Relaxed structures: Zn2SeTe

In Zn2SeTe, every Zn atom was replaced by Cd or Hg. Each began in the structure of Zn2SeTe, and the atoms and the lattice relaxed within its symmetry.

Zn2SeTe (R3m), relaxed in PBE (GPAW):
{"group": "R3m", "cell": {"a": 4.213, "c": 20.612}, "sites": [["Se", "3a", 0, 0, 0.1247], ["Te", "3a", 0, 0, 0.6255], ["Zn", "3a", 0, 0, 0.2449], ["Zn", "3a", 0, 0, 0.7548]]}

Zn2SeTe (R3m), relaxed in PBE+D3(BJ) (VASP):
{"group": "R3m", "cell": {"a": 4.158, "c": 20.356}, "sites": [["Se", "3a", 0, 0, 0.1244], ["Te", "3a", 0, 0, 0.6258], ["Zn", "3a", 0, 0, 0.2446], ["Zn", "3a", 0, 0, 0.7551]]}

Cd2SeTe (R3m), relaxed in PBE (GPAW):
{"group": "R3m", "cell": {"a": 4.52, "c": 22.141}, "sites": [["Cd", "3a", 0, 0, 0.2453], ["Cd", "3a", 0, 0, 0.7549], ["Se", "3a", 0, 0, 0.8757], ["Te", "3a", 0, 0, 0.3741]]}

Hg2SeTe (R3m), relaxed in PBE (GPAW):
{"group": "R3m", "cell": {"a": 4.573, "c": 22.364}, "sites": [["Hg", "3a", 0, 0, 0.2457], ["Hg", "3a", 0, 0, 0.754], ["Se", "3a", 0, 0, 0.1247], ["Te", "3a", 0, 0, 0.6257]]}

Hg2SeTe (R3m), relaxed in PBE+D3(BJ) (VASP):
{"group": "R3m", "cell": {"a": 4.506, "c": 22.066}, "sites": [["Hg", "3a", 0, 0, 0.2456], ["Hg", "3a", 0, 0, 0.7547], ["Se", "3a", 0, 0, 0.8757], ["Te", "3a", 0, 0, 0.374]]}
